Relaxed structures: NbPtIn

In NbPtIn, every In atom was replaced by Al, Ga or Pb. Each began in the structure of NbPtIn, and the atoms and the lattice relaxed within its symmetry.

NbPtIn (P-62m), relaxed in r2SCAN (VASP):
{"group": "P-62m", "cell": {"a": 7.749, "c": 3.095}, "sites": [["In", "3g", 0, 0.2889, 0.5], ["Nb", "3f", 0, 0.6254, 0], ["Pt", "1a", 0, 0, 0], ["Pt", "2d", "1/3", "2/3", 0.5]]}

NbPtAl (P-62m), relaxed in PBEsol (VASP):
{"group": "P-62m", "cell": {"a": 7.526, "c": 2.886}, "sites": [["Al", "3g", 0, 0.2873, 0.5], ["Nb", "3f", 0, 0.6276, 0], ["Pt", "1a", 0, 0, 0], ["Pt", "2d", "1/3", "2/3", 0.5]]}

NbPtGa (P-62m), relaxed in PBEsol (VASP):
{"group": "P-62m", "cell": {"a": 7.474, "c": 2.915}, "sites": [["Ga", "3g", 0, 0.2916, 0.5], ["Nb", "3f", 0, 0.6317, 0], ["Pt", "1a", 0, 0, 0], ["Pt", "2d", "1/3", "2/3", 0.5]]}

NbPtPb (P-62m), unstable to distortion according to a learned potential, relaxed in PBEsol (VASP):
{"group": "P-62m", "cell": {"a": 7.969, "c": 3.048}, "sites": [["Nb", "3f", 0, 0.6258, 0], ["Pb", "3g", 0, 0.2938, 0.5], ["Pt", "1a", 0, 0, 0], ["Pt", "2d", "1/3", "2/3", 0.5]]}

NbPtAl (P-62m), held on the lattice of NbPtIn, relaxed in r2SCAN (VASP):
{"group": "P-62m", "cell": {"a": 7.749, "c": 3.095}, "sites": [["Al", "3g", 0, 0.2765, 0.5], ["Nb", "3f", 0, 0.6221, 0], ["Pt", "1a", 0, 0, 0], ["Pt", "2d", "1/3", "2/3", 0.5]]}

NbPtAl (P-62m), held on the lattice of NbPtIn, relaxed in PBEsol (VASP):
{"group": "P-62m", "cell": {"a": 7.792, "c": 2.975}, "sites": [["Al", "3g", 0, 0.2812, 0.5], ["Nb", "3f", 0, 0.6245, 0], ["Pt", "1a", 0, 0, 0], ["Pt", "2d", "1/3", "2/3", 0.5]]}
